Monoclinic Hf3ZrTaS6Se4 from first principles

Hf3ZrTaS6Se4 was derived from Hf3Zr2S6Se4 (Cm; itself made from HfS2 by substitution) by replacing 50% of the Zr by Ta in an ordered pattern.

Method
r2SCAN+D3(BJ): meta-GGA DFT (VASP), gave the structure
rev-vdW-DF2: plane-wave DFT (VASP), relaxed for itself

Computing times, on virtual CPUs of a shared Intel Xeon server
Method | k-points | One run
r2SCAN+D3(BJ) (VASP) | 8×5×8 | not given
r2SCAN+D3(BJ) (GPAW) | 8×5×8 | 80 min on 8 CPUs
rev-vdW-DF2 (VASP) | 8×5×8 | not given
HLE17 (VASP) | 8×5×8 | not given
One run is the wall time to compute the 15-atom cell from scratch, at fixed geometry with those k-points, plus any analysis of its bands, orbitals and charges, which differs between methods.

The formation energy's elemental references include the S8 molecule. The density of states is a broadened average over interpolated bands, and can be 20% or more from the value at the Fermi level itself.

Structure
The crystal is monoclinic (Cm). Its primitive cell in extended XYZ format, in Å:
15
Lattice="0 3.6179 0 -0.0246 0 6.0407 15.7017 -1.8089 -0.0662" pbc="T T T"
S 14.592 0 1.392
S 13.497 1.809 4.552
S 11.466 1.809 1.423
S 10.393 0 4.568
S 5.316 1.809 1.41
S 4.228 0 4.55
Se 8.472 0 1.541
Se 7.405 1.809 4.409
Se 2.074 0 1.579
Se 0.962 1.809 4.449
Ta 9.458 1.809 5.992
Zr 3.154 1.809 5.989
Hf 15.614 1.809 -0.041
Hf 12.511 0 -0.04
Hf 6.299 0 -0.019

Stability
Its r2SCAN+D3(BJ) energy of mixing from Hf3Zr2S6Se4 and Hf3Ta2S6Se4 in the Cm structure is +7 meV/atom.

Properties
Formation energy (eV/atom): r2SCAN+D3(BJ) gives −1.606, rev-vdW-DF2 gives −1.446
Volume per atom (Å³): r2SCAN+D3(BJ) gives 22.88, rev-vdW-DF2 gives 22.60
Density of states within 0.4 eV of E_F (states/eV per atom): r2SCAN+D3(BJ) gives 0.25, rev-vdW-DF2 gives 0.26

It has no band gap in r2SCAN+D3(BJ), and the states at the Fermi level are mainly Ta d and Hf d.